Relaxed structures: La6NSe3S2

One point defect at a time was put into La6NSe3S2: La vacancy (site 1 of 2); La vacancy (site 2 of 2); S interstitial. The perfect cell has 36 atoms. Its lattice was held, and the atoms relaxed.

A neutral La vacancy (site 1 of 2) in La6NSe3S2 (C2/m), 36-atom cell, relaxed in r2SCAN:
35
Lattice="-1.1964 -6.2174 -6.9206 -1.1964 6.2174 -6.9206 9.5831 0 -6.9188" pbc="T T T"
N 7.178 0 -20.738
Se 2.407 0 -17.3
La 7.299 -4.276 -15.381
La 3.714 -1.892 -15.356
La -0.161 0 -15.362
La 3.714 1.892 -15.356
La 7.299 4.276 -15.381
S 4.827 -4.115 -13.864
S 4.827 4.115 -13.864
N 4.521 0 -13.573
La 5.908 -1.886 -12.365
La 5.908 1.886 -12.365
La 2.499 0 -12.254
Se 0.022 -4.073 -10.404
Se 7.168 -4.041 -10.416
Se 3.62 -2.167 -10.379
Se 7.206 0 -10.405
Se 3.62 2.167 -10.379
Se 7.168 4.041 -10.416
Se 0.022 4.073 -10.404
Se 0.008 0 -10.347
La 1.272 -1.94 -8.455
La 4.667 0 -8.462
La 1.272 1.94 -8.455
S 2.405 -4.143 -6.929
S -1.176 -2.063 -6.909
N 2.33 0 -6.936
S -1.176 2.063 -6.909
S 2.405 4.143 -6.929
La -0.083 -4.316 -5.378
La 3.533 -1.924 -5.427
La 0.184 0 -5.391
La 7.35 0 -5.384
La 3.533 1.924 -5.427
La -0.083 4.316 -5.378

A neutral La vacancy (site 1 of 2) in La6NSe3S2 (C2/m), 36-atom cell, relaxed in PBEsol:
35
Lattice="-1.179 -6.1316 -6.821 -1.179 6.1316 -6.821 9.4486 0 -6.82" pbc="T T T"
N 7.092 0 -20.449
Se 2.376 0 -17.054
La 7.192 -4.212 -15.165
La -0.153 0 -15.163
La 7.192 4.212 -15.165
La 3.667 -1.863 -15.132
La 3.667 1.863 -15.132
S 4.757 -4.07 -13.662
S 1.192 -2.038 -13.651
S 1.192 2.038 -13.651
S 4.757 4.07 -13.662
N 4.446 0 -13.4
La 5.83 -1.865 -12.184
La 5.83 1.865 -12.184
La 2.457 0 -12.053
Se 0.021 -4.003 -10.252
Se 7.076 -3.984 -10.259
Se 7.104 0 -10.254
Se 0.021 4.003 -10.252
Se 7.076 3.984 -10.259
Se 3.575 -2.152 -10.228
Se -0.02 0 -10.191
Se 3.575 2.152 -10.228
La 4.599 0 -8.357
La 1.257 -1.912 -8.339
La 1.257 1.912 -8.339
S -1.164 -2.024 -6.822
N 2.324 0 -6.84
S -1.164 2.024 -6.822
La -0.08 -4.243 -5.3
La 3.482 -1.905 -5.341
La 0.175 0 -5.302
La 7.249 0 -5.293
La 3.482 1.905 -5.341
La -0.08 4.243 -5.3

A neutral La vacancy (site 2 of 2) in La6NSe3S2 (C2/m), 36-atom cell, relaxed in r2SCAN:
35
Lattice="-1.1964 -6.2174 -6.9206 -1.1964 6.2174 -6.9206 9.5831 0 -6.9188" pbc="T T T"
Se 2.393 0.005 -17.277
La 7.032 0.045 -15.406
La 3.735 1.912 -15.363
La 7.235 4.188 -15.434
La 7.328 -4.345 -15.274
La 3.681 -1.936 -15.322
La -0.233 0.028 -15.308
S 4.833 -4.159 -13.81
S 1.178 -2.018 -13.811
N 4.778 -0.009 -13.848
La 5.93 -1.907 -12.31
La 2.565 0.036 -12.278
La 5.916 1.941 -12.345
Se 7.202 -4.104 -10.475
Se -0.001 -4.046 -10.359
Se 3.603 -2.139 -10.362
Se 0.006 0.038 -10.39
Se 7.181 0.029 -10.357
Se 3.614 2.161 -10.366
Se 0.047 4.133 -10.349
Se 7.203 4.056 -10.346
La 1.284 -1.893 -8.433
La 4.618 0.016 -8.435
La 1.279 1.955 -8.444
N 9.482 -0.217 -7.248
S 2.413 -4.122 -6.934
S 5.973 -2.061 -6.921
S -1.18 -2.043 -6.934
N 2.363 -0.082 -6.893
S -1.173 2.071 -6.9
La 3.513 -1.946 -5.376
La 0.153 0.003 -5.361
La 7.347 -0.029 -5.359
La 3.523 1.958 -5.393
La -0.106 4.33 -5.392

A neutral La vacancy (site 2 of 2) in La6NSe3S2 (C2/m), 36-atom cell, relaxed in PBEsol:
35
Lattice="-1.179 -6.1316 -6.821 -1.179 6.1316 -6.821 9.4486 0 -6.82" pbc="T T T"
Se 2.358 0.003 -17.032
La 6.94 0.031 -15.194
La 3.671 1.891 -15.156
La 7.131 4.127 -15.221
La 3.635 -1.905 -15.111
La -0.208 0.028 -15.113
La 7.227 -4.278 -15.049
S 4.756 -4.103 -13.612
S 1.17 -1.994 -13.617
N 4.722 0.005 -13.647
La 5.831 1.911 -12.153
La 5.85 -1.892 -12.122
La 2.517 0.037 -12.089
Se 7.119 -4.045 -10.33
Se -0.005 0.059 -10.251
Se -0.006 -3.969 -10.214
Se 3.548 -2.124 -10.218
Se 7.087 0.031 -10.207
Se 3.562 2.144 -10.213
Se 0.038 4.049 -10.209
Se 7.108 3.98 -10.197
La 1.262 -1.868 -8.317
La 4.566 0.008 -8.333
La 1.257 1.929 -8.326
N 9.348 -0.232 -7.106
S 2.369 -4.066 -6.828
S -1.156 -2.018 -6.817
S 5.891 -2.041 -6.823
N 2.34 -0.049 -6.791
S -1.163 2.04 -6.797
La 3.461 -1.92 -5.298
La 0.152 0.004 -5.267
La 7.245 -0.032 -5.278
La 3.469 1.926 -5.31
La -0.107 4.294 -5.326

A neutral S interstitial in La6NSe3S2 (C2/m), 36-atom cell, relaxed in r2SCAN:
37
Lattice="-1.1964 -6.2174 -6.9206 -1.1964 6.2174 -6.9206 9.5831 0 -6.9188" pbc="T T T"
La 7.168 -4.335 -15.304
La 7.082 0 -15.276
La 7.168 4.335 -15.304
S 4.394 0 -13.958
S 4.7 -4.131 -13.779
S 4.7 4.131 -13.779
N 7.1 0 -12.965
La 6.002 -1.904 -12.239
La 2.168 0 -12.193
La 6.002 1.904 -12.239
Se 3.47 -2.076 -10.482
Se 3.47 2.076 -10.482
Se 7.105 -4.092 -10.311
Se -0.147 0 -10.271
Se 7.105 4.092 -10.311
Se 6.952 0 -10.077
La 4.624 -4.044 -8.579
La 4.624 4.044 -8.579
La 1.239 -1.902 -8.43
La 4.46 0 -8.381
La 1.239 1.902 -8.43
S -1.153 -2.283 -6.984
S -1.153 2.283 -6.984
S 2.248 -4.138 -6.929
N 2.272 0 -6.921
N 9.466 0 -6.909
S 2.248 4.138 -6.929
La -0.166 -4.349 -5.361
La 3.349 -1.9 -5.42
La -0.225 0 -5.357
La 3.349 1.9 -5.42
La -0.166 4.349 -5.361
La 7.202 0 -5.322
Se 1.057 -2.134 -3.456
Se 1.057 2.134 -3.456
Se 4.647 0 -3.44
La 2.103 0 -1.535

A neutral S interstitial in La6NSe3S2 (C2/m), 36-atom cell, relaxed in PBEsol:
37
Lattice="-1.179 -6.1316 -6.821 -1.179 6.1316 -6.821 9.4486 0 -6.82" pbc="T T T"
La 7.059 -4.264 -15.093
La 6.981 0 -15.076
La 7.059 4.264 -15.093
S 4.362 0 -13.744
N 7.01 0 -12.774
La 5.903 -1.896 -12.061
La 5.903 1.896 -12.061
La 2.158 0 -12.017
Se 3.421 -2.057 -10.324
Se 3.421 2.057 -10.324
Se -0.138 -4.013 -10.222
Se 7.009 -4.032 -10.162
Se -0.138 4.013 -10.222
Se 7.009 4.032 -10.162
Se -0.143 0 -10.134
Se 6.857 0 -9.951
La 4.568 -4.007 -8.453
La 4.568 4.007 -8.453
La 1.208 -1.887 -8.317
La 4.401 0 -8.279
La 1.208 1.887 -8.317
S -1.147 -2.233 -6.881
S -1.147 2.233 -6.881
S 2.216 -4.085 -6.829
S 5.803 -2.048 -6.763
N 2.253 0 -6.828
N 9.335 0 -6.8
S 5.803 2.048 -6.763
S 2.216 4.085 -6.829
La -0.167 -4.272 -5.281
La 3.304 -1.888 -5.326
La -0.203 0 -5.266
La 3.304 1.888 -5.326
La -0.167 4.272 -5.281
La 7.107 0 -5.239
Se 4.586 0 -3.396
La 2.08 0 -1.531
